Relaxed structures: Zn2V2O7

Hydrostatic pressure was applied to Zn2V2O7. The atoms and the lattice relaxed at each pressure.

Zn2V2O7 (C2/c), at 1.5 GPa, relaxed in r2SCAN (VASP):
{"group": "C2/c", "cell": {"a": 7.265, "b": 8.265, "c": 10.033, "beta": 110.67}, "sites": [["O", "4e", 0, 0.0477, 0.75], ["O", "8f", 0.0949, 0.4786, 0.6389], ["O", "8f", 0.1633, 0.1678, 0.1075], ["O", "8f", 0.247, 0.1591, 0.6076], ["V", "8f", 0.2079, 0.0011, 0.7048], ["Zn", "8f", 0.0443, 0.3213, 0.482]]}

Zn2V2O7 (C2/c), at 1.5 GPa, relaxed in PBEsol (VASP):
{"group": "C2/c", "cell": {"a": 7.313, "b": 8.248, "c": 10.055, "beta": 111.19}, "sites": [["O", "4e", 0, 0.0506, 0.75], ["O", "8f", 0.0957, 0.478, 0.6386], ["O", "8f", 0.1583, 0.1684, 0.1099], ["O", "8f", 0.2458, 0.1577, 0.6068], ["V", "8f", 0.2056, 0.0018, 0.7054], ["Zn", "8f", 0.0474, 0.3226, 0.4807]]}

Zn2V2O7 (C2/c), at 3 GPa, relaxed in r2SCAN (VASP):
{"group": "C2/c", "cell": {"a": 7.113, "b": 8.241, "c": 9.97, "beta": 109.94}, "sites": [["O", "4e", 0, 0.0409, 0.75], ["O", "8f", 0.0895, 0.4789, 0.639], ["O", "8f", 0.1722, 0.1671, 0.1034], ["O", "8f", 0.2493, 0.1636, 0.6103], ["V", "8f", 0.2132, 0, 0.204], ["Zn", "8f", 0.0397, 0.3194, 0.4841]]}

Zn2V2O7 (C2/c), at 3 GPa, relaxed in PBEsol (VASP):
{"group": "C2/c", "cell": {"a": 7.109, "b": 8.228, "c": 9.97, "beta": 110.1}, "sites": [["O", "4e", 0, 0.0397, 0.75], ["O", "8f", 0.0882, 0.4779, 0.6387], ["O", "8f", 0.1716, 0.168, 0.1043], ["O", "8f", 0.2484, 0.1633, 0.61], ["V", "8f", 0.2131, 0.0005, 0.2043], ["Zn", "8f", 0.0403, 0.3196, 0.4829]]}

Zn2V2O7 (C2/c), at 4.5 GPa, relaxed in r2SCAN (VASP):
{"group": "C2/c", "cell": {"a": 6.363, "b": 8.392, "c": 9.888, "beta": 103.21}, "sites": [["O", "4e", 0, 0.0004, 0.25], ["O", "8f", 0.0743, 0.5, 0.1378], ["O", "8f", 0.2277, 0.1701, 0.6052], ["O", "8f", 0.2284, 0.1707, 0.1056], ["V", "8f", 0.245, 0.0002, 0.1997], ["Zn", "8f", 0.0001, 0.312, 0.4999]]}

Zn2V2O7 (C2/c), at 4.5 GPa, relaxed in PBEsol (VASP):
{"group": "C2/c", "cell": {"a": 6.328, "b": 8.384, "c": 9.882, "beta": 103.02}, "sites": [["O", "4e", 0, 0.0002, 0.75], ["O", "8f", 0.0729, 0.4999, 0.1375], ["O", "8f", 0.2278, 0.1706, 0.1053], ["O", "8f", 0.2281, 0.1713, 0.6057], ["V", "8f", 0.2461, 0.0002, 0.6996], ["Zn", "8f", 0, 0.312, 0]]}
